Relaxed structures: MgPbSeTe

Films of MgPbSeTe with (11-20) faces were cut to different thicknesses. Each has the bulk's composition, and bare surfaces. Indices refer to the conventional cell of the ordered crystal (R3m). The in-plane lattice was held at the bulk's, and all atoms relaxed.

MgPbSeTe (R3m), relaxed in LDA (SIESTA):
{"group": "R3m", "cell": {"a": 4.204, "c": 20.892}, "sites": [["Mg", "3a", 0, 0, 0.5075], ["Pb", "3a", 0, 0, 0.9961], ["Se", "3a", 0, 0, 0.2379], ["Te", "3a", 0, 0, 0.7585]]}

The (11-20) surface of MgPbSeTe (R3m), 4.3 Å film, relaxed in r2SCAN (VASP):
8
Lattice="7.517 0.0084 0 -2.4041 6.9469 0 0 0 15.1357" pbc="T T F"
Te 3.7 5.538 6.305
Se 1.499 1.408 6.617
Pb -1.182 3.465 6.603
Mg 3.652 0.021 7.383
Mg 2.45 3.495 7.753
Se 0.297 4.882 8.519
Pb -2.384 6.939 8.533
Te 4.902 2.065 8.83

The (11-20) surface of MgPbSeTe (R3m), 4.3 Å film, relaxed in LDA (SIESTA):
8
Lattice="7.3751 -0.0159 0 -2.3811 6.8805 0 0 0 15.1357" pbc="T T F"
Te 3.635 5.453 6.31
Se 1.409 1.428 6.597
Pb -1.15 3.4 6.579
Mg 3.597 0.016 7.332
Mg 2.407 3.457 7.804
Se 0.218 4.868 8.538
Pb -2.34 6.84 8.556
Te 4.825 2.013 8.825

The (11-20) surface of MgPbSeTe (R3m), 6.4 Å film, relaxed in r2SCAN (VASP):
12
Lattice="7.517 0.0084 0 -2.4041 6.9469 0 0 0 17.2714" pbc="T T F"
Pb 6.054 3.924 6.397
Te 3.365 5.132 6.396
Se 1.792 1.504 6.61
Mg 1.317 6.923 7.018
Pb 0.281 0.112 8.636
Te 5.253 1.969 8.636
Mg 2.417 3.193 8.636
Se 0.226 4.968 8.636
Mg 1.317 6.923 10.254
Se 1.792 1.504 10.661
Pb 6.054 3.924 10.874
Te 3.365 5.132 10.876

The (11-20) surface of MgPbSeTe (R3m), 6.4 Å film, relaxed in LDA (SIESTA):
12
Lattice="7.3751 -0.0159 0 -2.3811 6.8805 0 0 0 17.2714" pbc="T T F"
Pb 6.038 3.82 6.386
Te 3.312 5.022 6.479
Se 1.665 1.53 6.612
Mg 3.639 0.017 6.986
Pb 0.192 0.034 8.636
Te 5.156 1.944 8.636
Mg 2.36 3.158 8.636
Se 0.209 4.946 8.636
Mg 3.639 0.017 10.286
Se 1.665 1.53 10.659
Te 3.312 5.022 10.792
Pb 6.038 3.82 10.885

The (11-20) surface of MgPbSeTe (R3m), 8.5 Å film, relaxed in r2SCAN (VASP):
16
Lattice="7.517 0.0084 0 -2.4041 6.9469 0 0 0 19.4071" pbc="T T F"
Te 3.679 5.503 6.007
Se 1.592 1.463 6.231
Pb 6.291 3.504 6.3
Mg 1.225 6.927 7.001
Mg 2.449 3.496 7.493
Pb 0.052 0.068 8.229
Se 0.267 4.884 8.255
Te 4.897 1.976 8.498
Te 3.695 5.449 10.909
Se 1.469 1.411 11.152
Pb -1.15 3.542 11.178
Mg 3.651 0.023 11.914
Mg 2.427 3.453 12.406
Pb 7.493 0.031 13.107
Se 0.39 4.936 13.176
Te 4.881 2.03 13.4

The (11-20) surface of MgPbSeTe (R3m), 8.5 Å film, relaxed in LDA (SIESTA):
16
Lattice="7.3751 -0.0159 0 -2.3811 6.8805 0 0 0 19.4071" pbc="T T F"
Te 3.56 5.361 6.156
Se 1.521 1.656 6.447
Pb -1.128 3.34 6.552
Mg 1.179 6.829 7.023
Mg 2.462 3.536 7.962
Pb 0.08 0.027 8.32
Se 0.168 4.936 8.489
Te 4.758 1.79 8.726
Te 3.568 5.23 10.681
Se 1.359 1.495 10.918
Pb -1.111 3.467 11.087
Mg 3.653 0.095 11.446
Mg 2.37 3.389 12.384
Pb -2.319 6.78 12.856
Se 0.331 5.096 12.96
Te 4.75 1.921 13.251
